Relaxed structures: ZrSiC2

Films of ZrSiC2 with (11-20) faces were cut to different thicknesses. Each has the bulk's composition, and bare surfaces. Indices refer to the conventional cell of the ordered crystal (P3m1). The in-plane lattice was held at the bulk's, and all atoms relaxed.

ZrSiC2 (P3m1), relaxed in PBEsol:
{"group": "P3m1", "cell": {"a": 3.298, "c": 11.165}, "sites": [["C", "1a", 0, 0, 0.249], ["C", "1b", "1/3", "2/3", 0.0278], ["C", "1b", "1/3", "2/3", 0.4691], ["C", "1c", "2/3", "1/3", 0.7473], ["Si", "1a", 0, 0, 0.0772], ["Si", "1b", "1/3", "2/3", 0.3005], ["Zr", "1b", "1/3", "2/3", 0.8264], ["Zr", "1c", "2/3", "1/3", 0.5507]]}

The (11-20) surface of ZrSiC2 (P3m1), 4.9 Å film, relaxed in PBEsol:
24
Lattice="11.1648 0 0 0 5.7128 0 0 0 16.2997" pbc="T T F"
Zr 1.961 1.26 6.333
Zr 5.039 4.615 6.332
C 5.884 0.811 6.446
C 3.013 5.16 6.491
C 11.085 0.925 6.742
C 8.444 2.681 6.703
Si 7.601 1.076 6.857
Si 10.232 2.558 6.894
Zr 4.829 1.634 8.15
C 2.659 2.128 8.15
C 5.785 3.7 8.15
Si 7.711 3.739 8.15
C 10.929 3.806 8.15
Zr 2.058 4.174 8.15
C 8.379 5.584 8.15
Si 10.299 5.618 8.15
Si 7.601 1.076 9.443
Si 10.232 2.558 9.406
C 11.085 0.925 9.558
C 8.444 2.681 9.596
C 3.013 5.16 9.809
C 5.884 0.811 9.854
Zr 1.961 1.26 9.966
Zr 5.039 4.615 9.968

The (11-20) surface of ZrSiC2 (P3m1), 6.6 Å film, relaxed in PBEsol:
32
Lattice="11.1648 0 0 0 5.7128 0 0 0 17.9496" pbc="T T F"
C 5.913 0.466 6.522
Zr 1.946 1.808 6.465
Zr 4.757 4.435 6.532
C 3.15 0.199 6.808
C 8.495 2.349 6.857
Si 7.588 0.788 6.983
C 0.167 0.793 7.085
Si 10.265 2.311 7.078
C 2.96 3.026 7.969
Zr 4.739 1.448 8.067
C 5.829 3.421 8.078
Si 7.698 3.484 8.13
C 10.95 3.595 8.189
Zr 1.853 4.946 8.228
C 8.378 5.32 8.162
Si 10.259 5.408 8.205
Zr 1.853 2.09 9.722
Si 10.259 2.552 9.745
Si 7.698 0.628 9.819
C 10.95 0.738 9.761
C 8.378 2.464 9.788
C 5.829 0.565 9.872
Zr 4.739 4.305 9.882
C 2.96 0.17 9.98
C 0.167 3.65 10.864
Si 10.265 5.167 10.872
Si 7.588 3.644 10.966
C 3.15 3.056 11.141
C 8.495 5.205 11.092
Zr 4.757 1.578 11.418
C 5.913 3.322 11.428
Zr 1.946 4.665 11.485

The (11-20) surface of ZrSiC2 (P3m1), 8.2 Å film, relaxed in PBEsol:
40
Lattice="11.1648 0 0 0 5.7128 0 0 0 19.5994" pbc="T T F"
Zr 4.835 4.453 6.438
C 5.975 0.466 6.492
Zr 1.981 1.834 6.478
C 3.193 0.194 6.696
C 8.551 2.332 6.928
Si 7.632 0.771 7.015
C 0.23 0.796 7.144
Si 10.314 2.312 7.181
C 5.802 3.417 8.045
Zr 4.741 1.415 8.062
C 2.967 2.997 8.074
Zr 1.895 4.944 8.121
Si 7.681 3.465 8.204
C 8.38 5.298 8.233
C 10.97 3.606 8.341
Si 10.27 5.432 8.312
C 2.939 0.18 9.8
C 5.793 0.473 9.8
Si 7.655 0.604 9.8
C 10.806 0.724 9.8
Zr 1.801 2.108 9.8
C 8.249 2.54 9.8
Si 10.157 2.585 9.8
Zr 4.707 4.247 9.8
C 10.97 3.606 11.258
Si 10.27 5.432 11.287
Si 7.681 3.465 11.395
C 8.38 5.298 11.367
Zr 4.741 1.415 11.537
C 2.967 2.997 11.526
Zr 1.895 4.944 11.478
C 5.802 3.417 11.555
Si 10.314 2.312 12.418
C 0.23 0.796 12.456
Si 7.632 0.771 12.585
C 8.551 2.332 12.672
C 3.193 0.194 12.903
C 5.975 0.466 13.107
Zr 1.981 1.834 13.121
Zr 4.835 4.453 13.162
